Relaxed structures: CuNbO3

In CuNbO3, one Cu atom in 6 was replaced by Zn or Ag. All runs used one cell of 30 atoms, in which the atoms and the lattice relaxed.

CuNbO3 (P-1), relaxed in HSE06:
{"group": "P-1", "cell": {"a": 5.196, "b": 5.247, "c": 5.636, "alpha": 99.15, "beta": 101.91, "gamma": 114.76}, "sites": [["Cu", "2i", 0.2271, 0.2743, 0.0751], ["Nb", "2i", 0.1783, 0.8242, 0.4909], ["O", "2i", 0.0774, 0.4337, 0.3182], ["O", "2i", 0.1623, 0.1473, 0.7215], ["O", "2i", 0.422, 0.0619, 0.3028]]}
